Relaxed structures: Pd5Zn6

Films of Pd5Zn6 were cut with (010) or (110) faces. Each has the bulk's composition, and bare surfaces. Indices refer to the conventional cell of the ordered crystal (C2/m). The in-plane lattice was held at the bulk's, and all atoms relaxed.

Pd5Zn6 (C2/m), relaxed in r2SCAN+D3(BJ):
{"group": "C2/m", "cell": {"a": 7.212, "b": 12.747, "c": 4.266, "beta": 126.2}, "sites": [["Pd", "2a", 0, 0, 0], ["Pd", "4g", 0, 0.3262, 0], ["Pd", "4h", 0, 0.1611, 0.5], ["Zn", "4i", 0.227, 0.5, 0.2274], ["Zn", "8j", 0.2374, 0.34, 0.7374]]}

The (010) surface of Pd5Zn6 (C2/m), 12.8 Å film, relaxed in r2SCAN:
22
Lattice="5.8511 0.0102 0 -0.0118 4.294 0 0 0 23.8493" pbc="T T F"
Pd 0 0 6.624
Zn 1.394 2.15 6.556
Zn 4.445 2.154 6.556
Pd 2.926 0.005 6.766
Pd 2.92 2.152 8.693
Zn 4.505 0.009 8.763
Zn 1.335 4.295 8.763
Pd 2.926 0.005 10.819
Zn 1.388 2.15 10.752
Zn 4.452 2.155 10.752
Pd 0 0 10.961
Pd 2.92 2.152 12.889
Pd -0.006 2.147 13.031
Zn 1.532 0.003 13.097
Zn 4.319 0.008 13.097
Zn 1.573 2.151 15.086
Zn 4.266 2.153 15.086
Pd 0 0 15.156
Pd -0.006 2.147 17.083
Pd 2.92 2.152 17.225
Zn 1.526 0.002 17.294
Zn 4.325 0.008 17.294

The (010) surface of Pd5Zn6 (C2/m), 12.8 Å film, relaxed in PBEsol:
22
Lattice="5.8177 0.0105 0 -0.0115 4.2727 0 0 0 23.8493" pbc="T T F"
Pd 0 0 6.648
Zn 1.387 2.139 6.578
Zn 4.419 2.144 6.578
Pd 2.909 0.005 6.8
Pd 2.903 2.142 8.705
Zn 4.485 0.009 8.787
Zn 1.321 4.274 8.787
Zn 1.372 2.139 10.743
Zn 4.434 2.144 10.743
Pd 2.909 0.005 10.829
Pd 0 0 10.989
Pd 2.903 2.142 12.86
Pd -0.006 2.136 13.02
Zn 1.531 0.003 13.106
Zn 4.287 0.008 13.106
Pd 0 0 15.144
Zn 1.571 2.14 15.062
Zn 4.235 2.143 15.062
Pd -0.006 2.136 17.049
Pd 2.903 2.142 17.201
Zn 1.516 0.002 17.271
Zn 4.302 0.008 17.271

The (010) surface of Pd5Zn6 (C2/m), 12.8 Å film, relaxed in r2SCAN+D3(BJ):
22
Lattice="5.8167 0.0102 0 -0.0117 4.267 0 0 0 23.8493" pbc="T T F"
Pd 0 0 6.642
Zn 1.389 2.136 6.569
Zn 4.416 2.141 6.569
Pd 2.908 0.005 6.784
Pd 2.902 2.139 8.707
Zn 4.483 0.009 8.78
Zn 1.322 4.268 8.78
Zn 1.376 2.136 10.749
Zn 4.429 2.141 10.749
Pd 2.908 0.005 10.827
Pd 0 0 10.973
Pd 2.902 2.139 12.876
Pd -0.006 2.133 13.023
Zn 1.527 0.003 13.1
Zn 4.29 0.008 13.1
Pd 0 0 15.143
Zn 1.569 2.137 15.069
Zn 4.236 2.14 15.069
Pd -0.006 2.133 17.066
Pd 2.902 2.139 17.208
Zn 1.514 0.002 17.28
Zn 4.303 0.008 17.28

The (110) surface of Pd5Zn6 (C2/m), 10.5 Å film, relaxed in r2SCAN:
22
Lattice="4.294 -0.003 0 -2.139 7.059 0 0 0 22.7293" pbc="T T F"
Zn 0.036 3.746 6.538
Pd 0.042 6.178 7.072
Zn 2.182 1.694 7.299
Pd 2.184 4.21 7.821
Zn 2.19 6.866 8.099
Pd 0.035 2.322 8.65
Zn 0.036 4.85 9.271
Pd 2.182 0.495 9.585
Zn 2.184 3.041 10.152
Pd 2.185 5.629 10.428
Zn 0.035 1.151 10.948
Zn 0.037 6.047 11.781
Pd 2.182 1.567 12.301
Zn 2.183 4.154 12.578
Pd 2.184 6.7 13.144
Zn 0.036 2.348 13.458
Pd 0.038 4.877 14.08
Zn 2.177 0.329 14.63
Pd 2.183 2.985 14.908
Zn 2.185 5.502 15.43
Pd 0.03 1.021 15.657
Zn 0.037 3.453 16.191

The (110) surface of Pd5Zn6 (C2/m), 10.5 Å film, relaxed in PBEsol:
22
Lattice="4.2727 -0.0031 0 -2.1286 7.0166 0 0 0 22.7293" pbc="T T F"
Zn 0.036 3.697 6.55
Pd 0.042 6.111 7.109
Zn 2.171 1.67 7.309
Pd 2.173 4.183 7.846
Zn 2.179 6.826 8.11
Pd 0.035 2.303 8.662
Zn 0.036 4.804 9.302
Pd 2.171 0.487 9.595
Zn 2.173 3.022 10.165
Pd 2.174 5.612 10.426
Zn 0.035 1.159 10.952
Zn 0.037 5.996 11.777
Pd 2.171 1.54 12.303
Zn 2.172 4.13 12.564
Pd 2.174 6.665 13.135
Zn 0.036 2.351 13.428
Pd 0.037 4.852 14.067
Zn 2.166 0.326 14.619
Pd 2.172 2.969 14.883
Zn 2.174 5.482 15.42
Pd 0.03 1.044 15.62
Zn 0.036 3.458 16.18

The (110) surface of Pd5Zn6 (C2/m), 10.5 Å film, relaxed in r2SCAN+D3(BJ):
22
Lattice="4.267 -0.003 0 -2.1256 7.0107 0 0 0 22.7293" pbc="T T F"
Zn 0.036 3.674 6.531
Pd 0.042 6.102 7.072
Zn 2.168 1.657 7.286
Pd 2.171 4.162 7.827
Zn 2.176 6.807 8.1
Pd 0.035 2.293 8.659
Zn 0.037 4.802 9.285
Pd 2.168 0.484 9.585
Zn 2.171 3.018 10.164
Pd 2.171 5.596 10.426
Zn 0.035 1.155 10.953
Zn 0.037 5.995 11.776
Pd 2.168 1.55 12.303
Zn 2.168 4.128 12.566
Pd 2.171 6.662 13.144
Zn 0.035 2.348 13.445
Pd 0.037 4.856 14.07
Zn 2.163 0.339 14.63
Pd 2.168 2.984 14.903
Zn 2.171 5.489 15.443
Pd 0.03 1.047 15.657
Zn 0.036 3.475 16.199
